Relaxed structures: HfZr2TiN4

In HfZr2TiN4, one Zr atom in 8 (site 1 of 2) was replaced by Nb, Mo or W. All runs used one cell of 32 atoms, in which the atoms and the lattice relaxed.

HfZr2TiN4 (P4mm), relaxed in HSE06:
{"group": "P4mm", "cell": {"a": 3.171, "c": 8.952}, "sites": [["Hf", "1b", 0.5, 0.5, 0.991], ["N", "1a", 0, 0, 0.5075], ["N", "1a", 0, 0, 0.9933], ["N", "1b", 0.5, 0.5, 0.2472], ["N", "1b", 0.5, 0.5, 0.7521], ["Ti", "1a", 0, 0, 0.7478], ["Zr", "1a", 0, 0, 0.2521], ["Zr", "1b", 0.5, 0.5, 0.5091]]}

Nb substituting for Zr (site 1 of 2) in HfZr2TiN4 (P4mm), 1 in 8, relaxed in r2SCAN:
{"group": "I4mm", "cell": {"a": 6.354, "c": 17.924}, "sites": [["Hf", "2a", 0, 0, 0.0034], ["Hf", "2a", 0, 0, 0.5056], ["Hf", "4b", 0, 0.5, 0.0046], ["N", "2a", 0, 0, 0.1242], ["N", "2a", 0, 0, 0.3769], ["N", "2a", 0, 0, 0.6239], ["N", "2a", 0, 0, 0.8767], ["N", "4b", 0, 0.5, 0.1239], ["N", "4b", 0, 0.5, 0.3765], ["N", "8c", 0.2496, 0.2496, 0.5035], ["N", "8c", 0.2498, 0.2498, 0.2459], ["Nb", "2a", 0, 0, 0.2455], ["Ti", "8c", 0.2412, 0.2412, 0.1269], ["Zr", "2a", 0, 0, 0.7452], ["Zr", "4b", 0, 0.5, 0.2456], ["Zr", "8c", 0.2488, 0.2488, 0.3731]]}

Nb substituting for Zr (site 1 of 2) in HfZr2TiN4 (P4mm), 1 in 8, relaxed in PBEsol:
{"group": "I4mm", "cell": {"a": 6.312, "c": 17.796}, "sites": [["Hf", "2a", 0, 0, 0.0035], ["Hf", "2a", 0, 0, 0.5048], ["Hf", "4b", 0, 0.5, 0.004], ["N", "2a", 0, 0, 0.1249], ["N", "2a", 0, 0, 0.3759], ["N", "2a", 0, 0, 0.624], ["N", "2a", 0, 0, 0.8765], ["N", "4b", 0, 0.5, 0.1241], ["N", "4b", 0, 0.5, 0.3761], ["N", "8c", 0.249, 0.249, 0.2459], ["N", "8c", 0.2497, 0.2497, 0.5037], ["Nb", "2a", 0, 0, 0.2459], ["Ti", "8c", 0.2426, 0.2426, 0.1265], ["Zr", "2a", 0, 0, 0.7456], ["Zr", "4b", 0, 0.5, 0.2461], ["Zr", "8c", 0.249, 0.249, 0.3735]]}

Nb substituting for Zr (site 1 of 2) in HfZr2TiN4 (P4mm), 1 in 8, relaxed in HSE06:
{"group": "I4mm", "cell": {"a": 6.33, "c": 17.844}, "sites": [["Hf", "2a", 0, 0, 0.0025], ["Hf", "2a", 0, 0, 0.5059], ["Hf", "4b", 0, 0.5, 0.0045], ["N", "2a", 0, 0, 0.1238], ["N", "2a", 0, 0, 0.3768], ["N", "2a", 0, 0, 0.6243], ["N", "2a", 0, 0, 0.8758], ["N", "4b", 0, 0.5, 0.1243], ["N", "4b", 0, 0.5, 0.3762], ["N", "8c", 0.2493, 0.2493, 0.5037], ["N", "8c", 0.2499, 0.2499, 0.7457], ["Nb", "2a", 0, 0, 0.2454], ["Ti", "8c", 0.2374, 0.2374, 0.1274], ["Zr", "2a", 0, 0, 0.7454], ["Zr", "4b", 0, 0.5, 0.2457], ["Zr", "8c", 0.2489, 0.2489, 0.3728]]}

Mo substituting for Zr (site 1 of 2) in HfZr2TiN4 (P4mm), 1 in 8, relaxed in r2SCAN:
{"group": "I4mm", "cell": {"a": 6.345, "c": 17.908}, "sites": [["Hf", "2a", 0, 0, 0.003], ["Hf", "2a", 0, 0, 0.5055], ["Hf", "4b", 0, 0.5, 0.0046], ["Mo", "2a", 0, 0, 0.2466], ["N", "2a", 0, 0, 0.1248], ["N", "2a", 0, 0, 0.3775], ["N", "2a", 0, 0, 0.6242], ["N", "2a", 0, 0, 0.8762], ["N", "4b", 0, 0.5, 0.1239], ["N", "4b", 0, 0.5, 0.3763], ["N", "8c", 0.2485, 0.2485, 0.7458], ["N", "8c", 0.2497, 0.2497, 0.5036], ["Ti", "8c", 0.2418, 0.2418, 0.1272], ["Zr", "2a", 0, 0, 0.7456], ["Zr", "4b", 0, 0.5, 0.2453], ["Zr", "8c", 0.2486, 0.2486, 0.3726]]}

Mo substituting for Zr (site 1 of 2) in HfZr2TiN4 (P4mm), 1 in 8, relaxed in PBEsol:
{"group": "I4mm", "cell": {"a": 6.301, "c": 17.776}, "sites": [["Hf", "2a", 0, 0, 0.0032], ["Hf", "2a", 0, 0, 0.5047], ["Hf", "4b", 0, 0.5, 0.004], ["Mo", "2a", 0, 0, 0.2463], ["N", "2a", 0, 0, 0.1255], ["N", "2a", 0, 0, 0.376], ["N", "2a", 0, 0, 0.6242], ["N", "2a", 0, 0, 0.8761], ["N", "4b", 0, 0.5, 0.1241], ["N", "4b", 0, 0.5, 0.376], ["N", "8c", 0.2498, 0.2498, 0.5038], ["N", "8c", 0.2498, 0.2498, 0.2458], ["Ti", "8c", 0.2429, 0.2429, 0.1268], ["Zr", "2a", 0, 0, 0.746], ["Zr", "4b", 0, 0.5, 0.2459], ["Zr", "8c", 0.2488, 0.2488, 0.3731]]}

Mo substituting for Zr (site 1 of 2) in HfZr2TiN4 (P4mm), 1 in 8, relaxed in HSE06:
{"group": "I4mm", "cell": {"a": 6.32, "c": 17.819}, "sites": [["Hf", "2a", 0, 0, 0.0015], ["Hf", "2a", 0, 0, 0.5056], ["Hf", "4b", 0, 0.5, 0.0048], ["Mo", "2a", 0, 0, 0.2469], ["N", "2a", 0, 0, 0.1243], ["N", "2a", 0, 0, 0.3774], ["N", "2a", 0, 0, 0.6246], ["N", "2a", 0, 0, 0.8752], ["N", "4b", 0, 0.5, 0.1242], ["N", "4b", 0, 0.5, 0.376], ["N", "8c", 0.2476, 0.2476, 0.7455], ["N", "8c", 0.2492, 0.2492, 0.5039], ["Ti", "8c", 0.2375, 0.2375, 0.1278], ["Zr", "2a", 0, 0, 0.7464], ["Zr", "4b", 0, 0.5, 0.2452], ["Zr", "8c", 0.249, 0.249, 0.3723]]}

W substituting for Zr (site 1 of 2) in HfZr2TiN4 (P4mm), 1 in 8, relaxed in r2SCAN:
{"group": "I4mm", "cell": {"a": 6.342, "c": 17.901}, "sites": [["Hf", "2a", 0, 0, 0.0037], ["Hf", "2a", 0, 0, 0.5053], ["Hf", "4b", 0, 0.5, 0.0046], ["N", "2a", 0, 0, 0.1256], ["N", "2a", 0, 0, 0.3755], ["N", "2a", 0, 0, 0.624], ["N", "2a", 0, 0, 0.8768], ["N", "4b", 0, 0.5, 0.1239], ["N", "4b", 0, 0.5, 0.3764], ["N", "8c", 0.2487, 0.2487, 0.2459], ["N", "8c", 0.2496, 0.2496, 0.5036], ["Ti", "8c", 0.2427, 0.2427, 0.1269], ["W", "2a", 0, 0, 0.2454], ["Zr", "2a", 0, 0, 0.7458], ["Zr", "4b", 0, 0.5, 0.2454], ["Zr", "8c", 0.249, 0.249, 0.3729]]}

W substituting for Zr (site 1 of 2) in HfZr2TiN4 (P4mm), 1 in 8, relaxed in PBEsol:
{"group": "I4mm", "cell": {"a": 6.3, "c": 17.775}, "sites": [["Hf", "2a", 0, 0, 0.0039], ["Hf", "2a", 0, 0, 0.5045], ["Hf", "4b", 0, 0.5, 0.004], ["N", "2a", 0, 0, 0.1263], ["N", "2a", 0, 0, 0.3744], ["N", "2a", 0, 0, 0.624], ["N", "2a", 0, 0, 0.8767], ["N", "4b", 0, 0.5, 0.1241], ["N", "4b", 0, 0.5, 0.3761], ["N", "8c", 0.2473, 0.2473, 0.2459], ["N", "8c", 0.2498, 0.2498, 0.5037], ["Ti", "8c", 0.2439, 0.2439, 0.1265], ["W", "2a", 0, 0, 0.2456], ["Zr", "2a", 0, 0, 0.746], ["Zr", "4b", 0, 0.5, 0.246], ["Zr", "8c", 0.2491, 0.2491, 0.3734]]}

W substituting for Zr (site 1 of 2) in HfZr2TiN4 (P4mm), 1 in 8, relaxed in HSE06:
{"group": "I4mm", "cell": {"a": 6.317, "c": 17.82}, "sites": [["Hf", "2a", 0, 0, 0.0024], ["Hf", "2a", 0, 0, 0.5054], ["Hf", "4b", 0, 0.5, 0.0047], ["N", "2a", 0, 0, 0.1248], ["N", "2a", 0, 0, 0.3754], ["N", "2a", 0, 0, 0.6245], ["N", "2a", 0, 0, 0.876], ["N", "4b", 0, 0.5, 0.1242], ["N", "4b", 0, 0.5, 0.3762], ["N", "8c", 0.2492, 0.2492, 0.5037], ["N", "8c", 0.2496, 0.2496, 0.2457], ["Ti", "8c", 0.2394, 0.2394, 0.1276], ["W", "2a", 0, 0, 0.2453], ["Zr", "2a", 0, 0, 0.7464], ["Zr", "4b", 0, 0.5, 0.2454], ["Zr", "8c", 0.2493, 0.2493, 0.3726]]}
